Relaxed structures: SnGe3Si6

In SnGe3Si6, every Si atom was replaced by C or Pb. Each began in the structure of SnGe3Si6, and the atoms and the lattice relaxed within its symmetry.

SnGe3Si6 (I-4m2), relaxed in vdW-DF2 (VASP):
{"group": "I-4m2", "cell": {"a": 4.086, "c": 28.951}, "sites": [["Ge", "2d", 0, 0.5, 0.75], ["Ge", "4f", 0, 0.5, 0.1519], ["Si", "4e", 0, 0, 0.1026], ["Si", "4e", 0, 0, 0.2991], ["Si", "4f", 0, 0.5, 0.5567], ["Sn", "2b", 0, 0, 0.5]]}

SnGe3Si6 (I-4m2), relaxed in r2SCAN+rVV10+SOC (our DFT code):
{"group": "I-4m2", "cell": {"a": 3.959, "c": 28.05}, "sites": [["Ge", "2d", 0, 0.5, 0.75], ["Ge", "4f", 0, 0.5, 0.1524], ["Si", "4e", 0, 0, 0.1033], ["Si", "4e", 0, 0, 0.2988], ["Si", "4f", 0, 0.5, 0.5569], ["Sn", "2b", 0, 0, 0.5]]}

SnGe3Si6 (I-4m2), relaxed in HISS (our DFT code):
{"group": "I-4m2", "cell": {"a": 3.95, "c": 27.988}, "sites": [["Ge", "2d", 0, 0.5, 0.75], ["Ge", "4f", 0, 0.5, 0.1523], ["Si", "4e", 0, 0, 0.1032], ["Si", "4e", 0, 0, 0.2989], ["Si", "4f", 0, 0.5, 0.5567], ["Sn", "2b", 0, 0, 0.5]]}

SnGe3C6 (I-4m2), unstable to distortion according to a learned potential, relaxed in r2SCAN+rVV10+SOC (our DFT code):
{"group": "I-4m2", "cell": {"a": 3.157, "c": 22.872}, "sites": [["C", "4e", 0, 0, 0.0988], ["C", "4e", 0, 0, 0.3006], ["C", "4f", 0, 0.5, 0.5619], ["Ge", "2d", 0, 0.5, 0.75], ["Ge", "4f", 0, 0.5, 0.1492], ["Sn", "2b", 0, 0, 0.5]]}

SnGe3C6 (I-4m2), unstable to distortion according to a learned potential, relaxed in HSE06 (our DFT code):
{"group": "I-4m2", "cell": {"a": 3.149, "c": 22.869}, "sites": [["C", "4e", 0, 0, 0.0984], ["C", "4e", 0, 0, 0.3007], ["C", "4f", 0, 0.5, 0.5615], ["Ge", "2d", 0, 0.5, 0.75], ["Ge", "4f", 0, 0.5, 0.1489], ["Sn", "2b", 0, 0, 0.5]]}

SnGe3Pb6 (I-4m2), relaxed in vdW-DF2 (VASP):
{"group": "I-4m2", "cell": {"a": 4.826, "c": 35.27}, "sites": [["Ge", "2d", 0, 0.5, 0.75], ["Ge", "4f", 0, 0.5, 0.1566], ["Pb", "4e", 0, 0, 0.1112], ["Pb", "4e", 0, 0, 0.296], ["Pb", "4f", 0, 0.5, 0.5526], ["Sn", "2b", 0, 0, 0.5]]}

SnGe3Pb6 (I-4m2), relaxed in r2SCAN+rVV10+SOC (our DFT code):
{"group": "I-4m2", "cell": {"a": 4.588, "c": 32.827}, "sites": [["Ge", "2d", 0, 0.5, 0.75], ["Ge", "4f", 0, 0.5, 0.1566], ["Pb", "4e", 0, 0, 0.1105], ["Pb", "4e", 0, 0, 0.2964], ["Pb", "4f", 0, 0.5, 0.5531], ["Sn", "2b", 0, 0, 0.5]]}

SnGe3Pb6 (I-4m2), relaxed in HSE06 (our DFT code):
{"group": "I-4m2", "cell": {"a": 4.611, "c": 33.057}, "sites": [["Ge", "2d", 0, 0.5, 0.75], ["Ge", "4f", 0, 0.5, 0.1562], ["Pb", "4e", 0, 0, 0.1101], ["Pb", "4e", 0, 0, 0.2965], ["Pb", "4f", 0, 0.5, 0.5529], ["Sn", "2b", 0, 0, 0.5]]}

SnGe3Pb6 (I-4m2), relaxed in HISS (our DFT code):
{"group": "I-4m2", "cell": {"a": 4.576, "c": 32.691}, "sites": [["Ge", "2d", 0, 0.5, 0.75], ["Ge", "4f", 0, 0.5, 0.1561], ["Pb", "4e", 0, 0, 0.1098], ["Pb", "4e", 0, 0, 0.2966], ["Pb", "4f", 0, 0.5, 0.5529], ["Sn", "2b", 0, 0, 0.5]]}
